Crystal record: As4GeS8 (F-43m)

The starting structure is a calculated one from the Open Quantum Materials Database.

How was it computed?
We optimised the atoms and lattice with plane-wave HSE06 in VASP, keeping the symmetry. For comparison we relaxed it with r2SCAN (VASP) and the machine-learned potential PET-OMat-S.

Computing times, on virtual CPUs of a shared Intel Xeon server
Method | k-points | One run
HSE06 (VASP) | 2×2×2 | not given
r2SCAN (VASP) | 4×4×4 | not given
rSCAN (VASP) | 4×4×4 | not given
PBE0 (PySCF) | 2×2×2 | 36 min on 1 CPU
HSE06+BSE (VASP) | 5×5×5 | not given
PET-OMat-S | n/a | under 1 s on 1 CPU
One run is the wall time to compute the 13-atom cell from scratch, at fixed geometry with those k-points, plus any analysis of its bands, orbitals and charges, which differs between methods. Semilocal runs correct the energies, forces and stresses of HSE06 (VASP) for a coarse k-mesh, and a single run's time leaves them out. The time of a method with +BSE in its name includes its semilocal bands and screening, but not the run whose gap it borrows.

A machine-learned potential finds that this structure, once disturbed, distorts and gains at least 13 meV per atom. The formation energy's elemental references include the S8 molecule. Optical values are for the mean permittivity over polarisations, from direct transitions, broadened by 0.1 eV or more, and lack excitons, local fields and phonons. They have a k-mesh of their own (6×6×6), which can leave them a few per cent off. For HSE06 they come from its own bands, often on a coarser mesh. The onset of absorption is not the band gap. In tests on known crystals, it was typically 23% too low in PBEsol and 8% too low in r2SCAN, but 9% too high with the hybrid HSE06. The HSE06 k-mesh is coarse, which can put its gap about 0.05 eV off.

Where are the atoms?
{"space_group": "F-43m (No. 216)", "abc_angstrom": [10.545, 10.545, 10.545], "angles": [90, 90, 90], "sites": [["S", "16e", 0.1214, 0.1214, 0.1214], ["S", "16e", 0.114, 0.114, 0.614], ["Ge", "4a", 0, 0, 0], ["As", "16e", 0.114, 0.114, 0.386]]}

What does the calculation predict?
Band gap (eV): HSE06 gives 1.48, r2SCAN gives 1.03
Formation energy (eV/atom): HSE06 gives −0.083, r2SCAN gives −0.145, PET-OMat-S gives −0.132
Volume per atom (Å³): HSE06 gives 22.55, r2SCAN gives 22.66, PET-OMat-S gives 23.38
Onset of strong absorption (10 per μm), in eV: HSE06 gives 2.32, r2SCAN gives 1.86

In HSE06 the gap is indirect; the valence edge is mainly S p; the conduction edge is mainly As p and S s. PBE0 typically makes a semiconductor's gap 0.5 eV too wide. The hybrid PBE0 in the program PySCF disagrees on the band gap, giving 2.16 eV. Local-orbital LDA in the program SIESTA disagrees on the band gap, giving 0.59 eV.

What is known of its stability?
At 0 K, PBEsol in the program GPAW finds no imaginary vibration at the zone centre, though PET-OMat-S finds almost no stiffness against one strain.